MgLu2CoO6 (R-3)

This crystal was built from MgLa2CoO6 (R-3) by replacing La by Lu.

We optimised the atoms and lattice with plane-wave PBEsol in our DFT code, keeping the symmetry. For comparison we relaxed it with the machine-learned potential CHGNet 0.3.0.

Computing times, on virtual CPUs of a shared AMD EPYC server
Method | k-points | One run
PBEsol (our DFT code) | 7×7×7 | 2.2 min on 1 CPU
mBEEF (VASP) | 7×7×7 | not given
HSE06 (our DFT code) | 7×7×7 | 3.7 min on 16 CPUs
CHGNet 0.3.0 | n/a | under 1 s on 1 CPU
PBEsol+DMFT (w2dynamics) | 8×8×8 | not given
One run is the wall time to compute the 10-atom cell from scratch, at fixed geometry with those k-points, plus any analysis of its bands, orbitals and charges, which differs between methods. DMFT's k-points and times are for primitive cells, which can have fewer atoms, and one run covers its bands and all the iterations of its loop.

PBEsol often misses the gap of magnetic compounds like this one. The density of states is a broadened average over interpolated bands, and can be 20% or more from the value at the Fermi level itself. Bulk MgLu2CoO6 was computed with parallel spins. At its relaxed geometry under PBEsol, the lower of two antiparallel starts ends about 25 meV per magnetic atom higher, and no other order was tried.

data_MgLu2CoO6
_symmetry_space_group_name_H-M 'R-3'
_symmetry_Int_Tables_number 148
_cell_length_a 5.371
_cell_length_b 5.371
_cell_length_c 12.502
_cell_angle_alpha 90
_cell_angle_beta 90
_cell_angle_gamma 120
loop_
_atom_site_label
_atom_site_fract_x
_atom_site_fract_y
_atom_site_fract_z
O1 0.026 0.4155 0.2518
Mg1 0 0 0
Co1 0 0 0.5
Lu1 0 0 0.2663

Property | PBEsol | CHGNet 0.3.0
Formation energy (eV/atom) | −2.590 | n/a
Spin moment per atom (μB) | 0.10 | n/a
Volume per atom (Å³) | 10.41 | 10.81
Bulk modulus (GPa) | 139 | 137
Density of states at E_F (states/eV per atom) | 0.50 | n/a
Shear modulus (GPa) | 64 | 55
Debye temperature from elasticity (K) | 421 | 393
Highest phonon at Γ (cm⁻¹) | 691 | 807

It has no band gap in PBEsol, and the states at the Fermi level are mainly Co d and O p. r2SCAN in our DFT code has no result, as it didn't converge within the allowed steps. Dynamical mean-field theory (PBEsol+DMFT in w2dynamics; U = 8.1 eV and J = 0.88 eV on Co d; a static U of 8 eV on O p; no 4f states) describes the paramagnet at 600 K. Such results depend on U and J, and a gap is typically 0.6 eV off. The paramagnet is an insulator, whose states are 72% Co d just below the gap and 83% just above. It has a gap of about 0.6 eV and unscreened d moments of up to 1.0 μB.

At 0 K, PBEsol finds no imaginary vibration at the zone centre.